Relaxed structures: NbAuAl

In NbAuAl, a fraction x of the Nb atoms was replaced by V. Every composition used one cell of 12 atoms with 4 of these sites, and the atoms and the lattice relaxed.

NbAuAl (Cmcm), relaxed in r2SCAN (our DFT code):
{"group": "Cmcm", "cell": {"a": 4.437, "b": 7.691, "c": 5.875}, "sites": [["Al", "4c", 0, 0.3333, 0.75], ["Au", "4c", 0, 0.3334, 0.25], ["Nb", "4a", 0, 0, 0]]}

NbAuAl (Cmcm), relaxed in PBEsol (our DFT code):
{"group": "Cmcm", "cell": {"a": 4.417, "b": 7.658, "c": 5.828}, "sites": [["Al", "4c", 0, 0.3333, 0.75], ["Au", "4c", 0, 0.3334, 0.25], ["Nb", "4a", 0, 0, 0]]}

NbAuAl (Cmcm), relaxed in BEEF-vdW (VASP):
{"group": "Cmcm", "cell": {"a": 4.477, "b": 7.761, "c": 5.912}, "sites": [["Al", "4c", 0, 0.3333, 0.75], ["Au", "4c", 0, 0.3334, 0.25], ["Nb", "4a", 0, 0, 0]]}

NbAuAl (Cmcm), relaxed in r2SCAN+D3(BJ)-ATM (our DFT code):
{"group": "Cmcm", "cell": {"a": 4.425, "b": 7.671, "c": 5.852}, "sites": [["Al", "4c", 0, 0.3333, 0.75], ["Au", "4c", 0, 0.3334, 0.25], ["Nb", "4a", 0, 0, 0]]}

NbAuAl (Cmcm), relaxed in HSE06 (our DFT code):
{"group": "Cmcm", "cell": {"a": 4.427, "b": 7.671, "c": 5.871}, "sites": [["Al", "4c", 0, 0.3333, 0.75], ["Au", "4c", 0, 0.3333, 0.25], ["Nb", "4a", 0, 0, 0]]}

Nb3VAu4Al4 (C2/m), spin-polarized, relaxed in PBEsol (our DFT code):
{"group": "C2/m", "cell": {"a": 13.766, "b": 4.414, "c": 7.666, "beta": 123.82}, "sites": [["Al", "4i", 0.118, 0.5, 0.9531], ["Al", "4i", 0.1234, 0, 0.4553], ["Au", "4i", 0.1246, 0.5, 0.2893], ["Au", "4i", 0.1254, 0, 0.7941], ["Nb", "2d", 0, 0.5, 0.5], ["Nb", "4i", 0.2483, 0, 0.2462], ["V", "2a", 0, 0, 0]]}

NbVAu2Al2 (C2/m), spin-polarized, relaxed in r2SCAN (our DFT code):
{"group": "C2/m", "cell": {"a": 7.68, "b": 4.435, "c": 5.702, "beta": 90.0}, "sites": [["Al", "4i", 0.1667, 0.5, 0.7702], ["Au", "4i", 0.1667, 0.5, 0.2528], ["Nb", "2c", 0, 0, 0.5], ["V", "2a", 0, 0, 0]]}

NbVAu2Al2 (C2/m), spin-polarized, relaxed in PBEsol (our DFT code):
{"group": "C2/m", "cell": {"a": 7.645, "b": 4.416, "c": 5.611, "beta": 90.01}, "sites": [["Al", "4i", 0.1667, 0.5, 0.233], ["Au", "4i", 0.1667, 0.5, 0.7494], ["Nb", "2c", 0, 0, 0.5], ["V", "2a", 0, 0, 0]]}

NbVAu2Al2 (C2/m), spin-polarized, relaxed in BEEF-vdW (VASP):
{"group": "C2/m", "cell": {"a": 7.766, "b": 4.485, "c": 5.701, "beta": 90.0}, "sites": [["Al", "4i", 0.1668, 0.5, 0.7642], ["Au", "4i", 0.1666, 0.5, 0.251], ["Nb", "2c", 0, 0, 0.5], ["V", "2a", 0, 0, 0]]}

NbVAu2Al2 (C2/m), spin-polarized, relaxed in r2SCAN+D3(BJ)-ATM (our DFT code):
{"group": "C2/m", "cell": {"a": 7.659, "b": 4.423, "c": 5.678, "beta": 90.0}, "sites": [["Al", "4i", 0.1667, 0.5, 0.7703], ["Au", "4i", 0.1667, 0.5, 0.2525], ["Nb", "2c", 0, 0, 0.5], ["V", "2a", 0, 0, 0]]}

NbVAu2Al2 (C2/m), spin-polarized, relaxed in HSE06 (our DFT code):
{"group": "C2/m", "cell": {"a": 7.679, "b": 4.434, "c": 5.741, "beta": 90.03}, "sites": [["Al", "4i", 0.1667, 0.5, 0.2319], ["Au", "4i", 0.1667, 0.5, 0.7439], ["Nb", "2c", 0, 0, 0.5], ["V", "2a", 0, 0, 0]]}

NbV3Au4Al4 (C2/m), spin-polarized, not the ground state, relaxed in PBEsol (our DFT code):
{"group": "C2/m", "cell": {"a": 13.432, "b": 4.406, "c": 7.645, "beta": 124.63}, "sites": [["Al", "4i", 0.1279, 0.5, 0.9628], ["Al", "4i", 0.1308, 0, 0.462], ["Au", "4i", 0.1245, 0.5, 0.2872], ["Au", "4i", 0.1252, 0, 0.7954], ["Nb", "2d", 0, 0.5, 0.5], ["V", "2a", 0, 0, 0], ["V", "4i", 0.2474, 0.5, 0.748]]}

VAuAl (Cmcm), spin-polarized, relaxed in r2SCAN (our DFT code):
{"group": "Cmcm", "cell": {"a": 4.414, "b": 7.653, "c": 5.63}, "sites": [["Al", "4c", 0, 0.3337, 0.75], ["Au", "4c", 0, 0.3331, 0.25], ["V", "4a", 0, 0, 0]]}

VAuAl (Cmcm), spin-polarized, relaxed in PBEsol (our DFT code):
{"group": "Cmcm", "cell": {"a": 4.39, "b": 7.605, "c": 5.413}, "sites": [["Al", "4c", 0, 0.3333, 0.75], ["Au", "4c", 0, 0.3333, 0.25], ["V", "4a", 0, 0, 0]]}

VAuAl (Cmcm), spin-polarized, relaxed in r2SCAN+D3(BJ)-ATM (our DFT code):
{"group": "Cmcm", "cell": {"a": 4.402, "b": 7.633, "c": 5.604}, "sites": [["Al", "4c", 0, 0.3338, 0.75], ["Au", "4c", 0, 0.3331, 0.25], ["V", "4a", 0, 0, 0]]}
